Computed properties of CaMgS2 (Fd-3m)

This crystal was built from SrMgS2 (R-3m; itself made from MgSe by substitution) by replacing Sr by Ca, then rearranging the Mg and Ca atoms into a pattern of space group Fd-3m.

How was it computed?
PBEsol: plane-wave DFT (Quantum ESPRESSO), gave the structure
HSE06@PBE: hybrid DFT (GPAW), at the PBEsol geometry
PET-MAD-S 1.6: machine-learned potential, relaxed for itself

Computing times, on virtual CPUs of a shared server
Method | k-points | One run
PBEsol (Quantum ESPRESSO) | 4×4×4 | 2.2 min on 4 CPUs
HSE06@PBE (GPAW) | 3×3×3 | not given
PET-MAD-S 1.6 | n/a | under 1 s on 1 CPU
One run is the wall time to compute the 16-atom cell from scratch, at fixed geometry with those k-points, plus any analysis of its bands, orbitals and charges, which differs between methods.

The formation energy's elemental references include the S8 molecule.

Where are the atoms?
The crystal is cubic (Fd-3m). Its primitive cell in POSCAR format:
CaMgS2
1.0
-3.8154 2.2094 -6.2491
3.8324 2.2061 -6.2398
0.0057 -4.4155 -6.2444
Mg Ca S
4 4 8
Direct
0 0.5 0
0 0 0.5
0.5 0.5 0.5
0 0.5 0.5
0.5 0 0
0 0 0
0.5 0 0.5
0.5 0.5 0
0.7567 0.73 0.2567
0.7567 0.2567 0.73
0.2433 0.7433 0.7433
0.23 0.2567 0.2567
0.7567 0.2567 0.2567
0.77 0.7433 0.7433
0.2433 0.27 0.7433
0.2433 0.7433 0.27

What does the calculation predict?
Method | Band gap (eV) | Formation energy (eV/atom) | Volume per atom (Å³) | Bulk modulus (GPa)
PBEsol | 2.54 | −1.840 | 19.77 | n/a
HSE06@PBE | 3.86 | n/a | n/a | n/a
PET-MAD-S 1.6 | n/a | −2.078 | 20.26 | 70

In PBEsol the gap is direct in this ordered cell; the valence edge is mainly S p; the conduction edge is mainly Ca d.

What is known of its stability?
At 0 K, PET-MAD-S 1.6 finds no imaginary vibration at the zone centre.